Computed properties of Mg2PtGaO6 (R3)

The starting structure is a calculated one from the Alexandria database (agm004947827).

VASP relaxed the cell in r2SCAN, with PBE PAW potentials (O, Mg, Ga_d, Pt), a 520 eV cutoff, Gaussian smearing of 0.1 eV. A copy was also relaxed with the machine-learned potential SevenNet-l3i5.

Computing times, on virtual CPUs of a shared Intel Xeon server
Method | k-points | One run
r2SCAN (VASP) | 8×8×8 | 3 min on 6 CPUs
SCAN (VASP) | 8×8×8 | 11 min on 2 CPUs
SevenNet-l3i5 | n/a | under 1 s on 1 CPU
One run is the wall time to compute the 10-atom cell from scratch, at fixed geometry with those k-points, plus any analysis of its bands, orbitals and charges, which differs between methods.

The density of states is a broadened average over interpolated bands, and can be 20% or more from the value at the Fermi level itself.

The crystal is trigonal (R3). Its primitive cell in fractional coordinates:
a, b, c = 5.402, 5.402, 5.402 Å; α, β, γ = 56.4°, 56.4°, 56.4°
O 0.4097 0.0805 0.6929
O 0.0805 0.6929 0.4097
O 0.6929 0.4097 0.0805
O 0.5784 0.9154 0.1853
O 0.9154 0.1853 0.5784
O 0.1853 0.5784 0.9154
Mg 0.0001 0.0001 0.0001
Mg 0.506 0.506 0.506
Ga 0.7927 0.7927 0.7927
Pt 0.3021 0.3021 0.3021

Property | r2SCAN | SevenNet-l3i5
Formation energy (eV/atom) | −1.886 | n/a
Volume per atom (Å³) | 10.22 | 10.64
Bulk modulus (GPa) | n/a | 156
Density of states at E_F (states/eV per atom) | 0.51 | n/a

It has no band gap in r2SCAN, and the states at the Fermi level are mainly O p and Pt d.

At 0 K, SevenNet-l3i5 finds no imaginary vibration in a supercell of 80 atoms.